Crystal record: Y2CoZnC (P4/mmm)

Y2CoZnC was built from Y2CoPdC (P4/mmm) by replacing Pd by Zn.

Structure relaxed by r2SCAN in our DFT code. Relaxed separately: the hybrid HSE06 (our DFT code).

Computing times, on virtual CPUs of a shared AMD EPYC server
Method | k-points | One run
r2SCAN (our DFT code) | 8×8×11 | 52 s on 1 CPU
SCAN+rVV10 (VASP) | 8×8×11 | not given
rSCAN (VASP) | 8×8×11 | not given
HSE06 (our DFT code) | 7×7×9 | 40 s on 4 CPUs
PBEsol+DMFT (w2dynamics) | 14×10×10 | not given
One run is the wall time to compute the 5-atom cell from scratch, at fixed geometry with those k-points, plus any analysis of its bands, orbitals and charges, which differs between methods. DMFT's k-points and times are for primitive cells, which can have fewer atoms, and one run covers its bands and all the iterations of its loop.

The properties listed below are for a state with no moment on Co. The formation energy's elemental references include diamond-cubic C. The plasma energy is the unscreened one, from the bands' slopes on the Fermi surface, which was sampled on a fine grid of its own, and not on the k-mesh. It is not the plasmon's energy, which is shifted by transitions between bands. Among metals that have been measured, Drude fits to optical data mostly come within 10% of such values for simple and noble metals. They are up to about 40% lower for transition metals and their compounds, and lower still for strongly correlated ones. The mean over directions is a root mean square. The resistivity is only the part that phonons cause in a perfect, ordered crystal, by the Boltzmann equation with harmonic phonons and no thermal expansion. In tests, half of 74 compounds measured 1.1 to 2 times r2SCAN's value, or 1.2 to 2.1 times PBEsol's, in part from their defects. A quarter measured more, carbides often several times as much, and a few about a third less than was computed. The mean over directions is the inverse of the mean conductivity, and is near a polycrystal's value. HSE06 tends to make a metal's bands too wide and its moments too large, so a GGA is often nearer to measurement.

The crystal is tetragonal (P4/mmm). Its primitive cell in POSCAR format:
Y2CoZnC
1.0
4.982 0 0
0 4.982 0
0 0 3.6013
C Co Y Zn
1 1 2 1
Direct
0 0 0.5
0 0 0
0 0.5 0.5
0.5 0 0.5
0.5 0.5 0

Property | Method and value
Formation energy (eV/atom) | r2SCAN gives −0.413, HSE06 gives −0.274
Volume per atom (Å³) | r2SCAN gives 17.88, HSE06 gives 17.82
Resistivity from phonons at 300 K (mean over directions), in μΩ cm | r2SCAN gives 29.2
Drude plasma energy (mean over directions), in eV | r2SCAN gives 4.07

It has no band gap in r2SCAN, and the states at the Fermi level are mainly Y d and Co d. It has none in HSE06 either. Dynamical mean-field theory (PBEsol+DMFT in w2dynamics; U = 7.3 eV and J = 0.88 eV on Co d) describes the paramagnet at 600 K. Such results depend on U and J. The paramagnet is a Fermi liquid. It has a mass enhancement of 1.1 and no large unscreened d moment.

At 0 K, r2SCAN finds no imaginary vibration in a supercell of 80 atoms.